Relaxed structures: SbTe5

One point defect at a time was put into SbTe5: Te-on-Sb antisite; Te vacancy (next to 6 Te). The perfect cell has 48 atoms. Its lattice was held, and the atoms relaxed.

SbTe5 (P2/m), relaxed in PBEsol:
{"group": "P2/m", "cell": {"a": 5.721, "b": 4.226, "c": 7.781, "beta": 93.38}, "sites": [["Sb", "1a", 0, 0, 0], ["Te", "1f", 0, 0.5, 0.5], ["Te", "2m", 0.3071, 0, 0.3396], ["Te", "2n", 0.329, 0.5, 0.8523]]}

A neutral Te-on-Sb antisite in SbTe5 (P2/m), 48-atom cell, relaxed in r2SCAN:
{"group": "C2/m", "cell": {"a": 16.071, "b": 17.077, "c": 13.673, "beta": 121.23}, "sites": [["Sb", "2b", 0, 0.5, 0], ["Sb", "4f", 0.25, 0.25, 0.5], ["Sb", "4g", 0, 0.2499, 0], ["Sb", "4i", 0.2432, 0.5, 0.495], ["Te", "2a", 0, 0, 0], ["Te", "4h", 0, 0.1269, 0.5], ["Te", "4h", 0, 0.3723, 0.5], ["Te", "4i", 0.1008, 0.5, 0.8592], ["Te", "4i", 0.1051, 0, 0.8391], ["Te", "4i", 0.1453, 0, 0.6574], ["Te", "4i", 0.1544, 0.5, 0.633], ["Te", "8j", 0.1, 0.3751, 0.3354], ["Te", "8j", 0.1009, 0.2513, 0.858], ["Te", "8j", 0.1018, 0.126, 0.3349], ["Te", "8j", 0.1475, 0.1251, 0.1623], ["Te", "8j", 0.1495, 0.251, 0.6423], ["Te", "8j", 0.1507, 0.3751, 0.1656], ["Te", "8j", 0.2447, 0.3742, 0.0001]]}

A neutral Te-on-Sb antisite in SbTe5 (P2/m), 48-atom cell, relaxed in PBEsol:
{"group": "C2/m", "cell": {"a": 15.561, "b": 16.902, "c": 13.452, "beta": 121.89}, "sites": [["Sb", "2b", 0, 0.5, 0], ["Sb", "4f", 0.25, 0.25, 0.5], ["Sb", "4g", 0, 0.2499, 0], ["Sb", "4i", 0.249, 0.5, 0.4994], ["Te", "2a", 0, 0, 0], ["Te", "4h", 0, 0.1262, 0.5], ["Te", "4h", 0, 0.3755, 0.5], ["Te", "4i", 0.0932, 0.5, 0.8465], ["Te", "4i", 0.0965, 0, 0.8402], ["Te", "4i", 0.1559, 0, 0.6577], ["Te", "4i", 0.1579, 0.5, 0.6518], ["Te", "8j", 0.0935, 0.2505, 0.8472], ["Te", "8j", 0.094, 0.1253, 0.3367], ["Te", "8j", 0.0943, 0.3755, 0.3359], ["Te", "8j", 0.1557, 0.375, 0.1646], ["Te", "8j", 0.1569, 0.1257, 0.1661], ["Te", "8j", 0.1582, 0.2517, 0.6544], ["Te", "8j", 0.2487, 0.3749, 0.0003]]}

A neutral Te vacancy (next to 6 Te) in SbTe5 (P2/m), 48-atom cell, relaxed in r2SCAN:
{"group": "C2/m", "cell": {"a": 16.071, "b": 17.077, "c": 13.673, "beta": 121.23}, "sites": [["Sb", "4h", 0, 0.1259, 0.5], ["Sb", "4h", 0, 0.3736, 0.5], ["Sb", "8j", 0.2472, 0.3737, 0.9992], ["Te", "2a", 0, 0, 0], ["Te", "4f", 0.25, 0.25, 0.5], ["Te", "4g", 0, 0.2559, 0], ["Te", "4i", 0.0995, 0, 0.832], ["Te", "4i", 0.106, 0.5, 0.8474], ["Te", "4i", 0.1483, 0, 0.6626], ["Te", "4i", 0.1507, 0.5, 0.6751], ["Te", "4i", 0.246, 0.5, 0.5021], ["Te", "8j", 0.0965, 0.1281, 0.349], ["Te", "8j", 0.0966, 0.2553, 0.8322], ["Te", "8j", 0.1043, 0.3777, 0.3624], ["Te", "8j", 0.1437, 0.1248, 0.1561], ["Te", "8j", 0.1497, 0.2521, 0.6663], ["Te", "8j", 0.1516, 0.3772, 0.1273]]}

A neutral Te vacancy (next to 6 Te) in SbTe5 (P2/m), 48-atom cell, relaxed in PBEsol:
{"group": "C2/m", "cell": {"a": 15.561, "b": 16.902, "c": 13.452, "beta": 121.89}, "sites": [["Sb", "4h", 0, 0.1253, 0.5], ["Sb", "4h", 0, 0.3724, 0.5], ["Sb", "8j", 0.2492, 0.3747, 0.001], ["Te", "2a", 0, 0, 0], ["Te", "4f", 0.25, 0.25, 0.5], ["Te", "4g", 0, 0.2582, 0], ["Te", "4i", 0.0938, 0, 0.8347], ["Te", "4i", 0.0982, 0.5, 0.8414], ["Te", "4i", 0.1554, 0.5, 0.6706], ["Te", "4i", 0.1572, 0, 0.6668], ["Te", "4i", 0.2474, 0.5, 0.5001], ["Te", "8j", 0.0923, 0.2519, 0.8333], ["Te", "8j", 0.0931, 0.1253, 0.3456], ["Te", "8j", 0.0943, 0.3754, 0.3463], ["Te", "8j", 0.1528, 0.3814, 0.1435], ["Te", "8j", 0.155, 0.1263, 0.1536], ["Te", "8j", 0.1576, 0.2497, 0.6673]]}
